Relaxed structures: Pd3Ni3GeSi2

In Pd3Ni3GeSi2, every Pd atom was replaced by Ir or Pt. Each began in the structure of Pd3Ni3GeSi2, and the atoms and the lattice relaxed within its symmetry.

Pd3Ni3GeSi2 (P-6), relaxed in PBE (VASP):
{"group": "P-6", "cell": {"a": 6.232, "c": 3.509}, "sites": [["Ge", "1b", 0, 0, 0.5], ["Ni", "3k", 0.4167, 0.083, 0.5], ["Pd", "3j", 0.0738, 0.7212, 0], ["Si", "1d", "1/3", "2/3", 0.5], ["Si", "1e", "2/3", "1/3", 0]]}
